Relaxed structures: K4ZnPAs

Films of K4ZnPAs with (11-20) faces were cut to different thicknesses. Each has the bulk's composition, and bare surfaces. The in-plane lattice was held at the bulk's, and all atoms relaxed.

The (11-20) surface of K4ZnPAs (R3m), 5.6 Å film, relaxed in PBEsol (GPAW):
14
Lattice="9.3363 0.0034 0 -3.38 9.1187 0 0 0 15.817" pbc="T T F"
K 5.032 2.762 6.145
K 0.969 6.202 6.207
K 5.546 7.367 6.421
K 0.242 1.884 6.637
As -0.878 8.783 7.016
P 6.885 0.406 7.429
Zn 1.361 9.083 7.402
Zn 3.051 4.524 8.415
P 5.195 4.965 8.388
As 0.812 4.224 8.801
K -1.448 6.443 9.18
K 7.236 2.808 9.396
K 2.659 1.642 9.61
K 3.342 7.321 9.672

The (11-20) surface of K4ZnPAs (R3m), 8.5 Å film, relaxed in PBEsol (GPAW):
21
Lattice="9.3363 0.0034 0 -3.38 9.1187 0 0 0 18.634" pbc="T T F"
Zn 4.719 0.007 6.461
K 0.396 1.751 6.477
K 0.96 5.832 6.488
K 5.033 3.271 6.562
K 5.465 7.381 6.601
As -0.852 8.43 6.574
P 6.798 0.699 6.694
K 2.975 1.124 9.317
K 7.266 2.538 9.317
As 0.859 3.903 9.317
Zn 3.046 4.582 9.317
P 5.14 5.229 9.317
K -1.317 6.556 9.317
K 2.917 7.99 9.317
P 6.798 0.699 11.94
K 5.465 7.381 12.033
K 5.033 3.271 12.073
K 0.96 5.832 12.146
As -0.852 8.43 12.06
Zn 4.719 0.007 12.173
K 0.396 1.751 12.157

The (11-20) surface of K4ZnPAs (R3m), 11.3 Å film, relaxed in PBEsol (GPAW):
28
Lattice="9.3363 0.0034 0 -3.38 9.1187 0 0 0 21.451" pbc="T T F"
K 0.965 5.859 6.4
K 0.379 1.755 6.511
K 5.065 3.253 6.483
Zn 4.712 0.003 6.648
K 5.454 7.382 6.604
As -0.862 8.434 6.683
P 6.791 0.692 6.88
As 0.863 3.869 9.11
Zn 3.038 4.584 9.069
P 5.124 5.259 9.118
K 2.91 1.11 9.398
K 7.204 2.605 9.444
K -1.274 6.493 9.363
K 3.016 7.997 9.468
K 4.706 3.438 11.983
K 5.514 7.164 12.007
K 0.416 1.934 12.088
K 1.22 5.669 12.053
P 6.814 0.699 12.333
As -0.827 8.429 12.341
Zn 4.728 0.025 12.382
P 5.101 5.251 14.571
K 7.144 2.822 14.847
As 0.828 3.875 14.768
Zn 3.022 4.563 14.803
K -1.311 6.315 14.94
K 3.375 7.812 14.968
K 2.655 1.3 15.051

The (11-20) surface of K4ZnPAs (R3m), 14.1 Å film, relaxed in PBEsol (GPAW):
35
Lattice="9.3363 0.0034 0 -3.38 9.1187 0 0 0 24.2681" pbc="T T F"
K 0.965 5.841 6.428
Zn 4.706 0.002 6.547
K 0.373 1.751 6.481
K 5.042 3.273 6.527
K 5.454 7.383 6.601
As -0.866 8.422 6.601
P 6.78 0.702 6.795
As 0.863 3.854 9.172
Zn 3.036 4.58 9.179
P 5.117 5.272 9.232
K 2.932 1.114 9.315
K -1.282 6.511 9.33
K 7.203 2.589 9.399
K 3.017 7.994 9.389
Zn 4.726 0.036 12.134
P 6.797 0.762 12.134
K 0.465 1.881 12.134
K 4.839 3.522 12.134
K 1.135 5.595 12.134
K 5.467 7.22 12.134
As -0.804 8.365 12.134
K 7.203 2.589 14.869
K -1.282 6.511 14.938
K 3.017 7.994 14.879
K 2.932 1.114 14.953
P 5.117 5.272 15.036
As 0.863 3.854 15.096
Zn 3.036 4.58 15.089
P 6.78 0.702 17.473
Zn 4.706 0.002 17.721
K 5.042 3.273 17.741
K 5.454 7.383 17.667
As -0.866 8.422 17.667
K 0.373 1.751 17.787
K 0.965 5.841 17.84
